Crystal record: AuGaO3 (Cc)

The starting structure is that of Au2O3 (Fdd2), with half of the Au replaced by Ga in one ordered arrangement.

The geometry is from PBEsol (Quantum ESPRESSO, 50 Ry cutoff) under symmetry constraints. Single-point runs followed with the hybrid HSE06@PBE (GPAW).

Computing times, on virtual CPUs of a shared server
Method | k-points | One run
PBEsol (Quantum ESPRESSO) | 8×8×6 | 3.8 min on 8 CPUs
HSE06@PBE (GPAW) | 5×5×3 | not given
One run is the wall time to compute the 10-atom cell from scratch, at fixed geometry with those k-points, plus any analysis of its bands, orbitals and charges, which differs between methods.

In PBEsol, the conduction edge lies off the points of symmetry and was only roughly located, which at times puts the electron mass 10% or more off.

Band gap (eV): PBEsol gives 1.28, HSE06@PBE gives 2.68
Formation energy (eV/atom): PBEsol gives −0.879
Volume per atom (Å³): PBEsol gives 11.82
Harmonic-mean electron mass (m_e): PBEsol gives 1.663
Harmonic-mean hole mass (m_e): PBEsol gives 1.35

In PBEsol the gap is indirect; the valence edge is mainly O p and Au d; the conduction edge is mainly O p and Au d. The machine-learned potential MACE-MPA-0+D3(BJ) has no result, as it relaxes the parent to another structure.

data_AuGaO3
_symmetry_space_group_name_H-M 'Cc'
_symmetry_Int_Tables_number 9
_cell_length_a 3.756
_cell_length_b 12.489
_cell_length_c 5.22
_cell_angle_alpha 90
_cell_angle_beta 105.04
_cell_angle_gamma 90
loop_
_atom_site_label
_atom_site_fract_x
_atom_site_fract_y
_atom_site_fract_z
O1 0.0918 0.4138 0.028
O2 0.0137 0.2873 0.4991
O3 0.0644 0.0602 0.0394
Ga1 0.1195 0.5647 0.1746
Au1 0.0284 0.1683 0.7588

Ga has 5 O at 1.89 to 2.06 Å; Au has 4 O at 1.97 to 2.04 Å.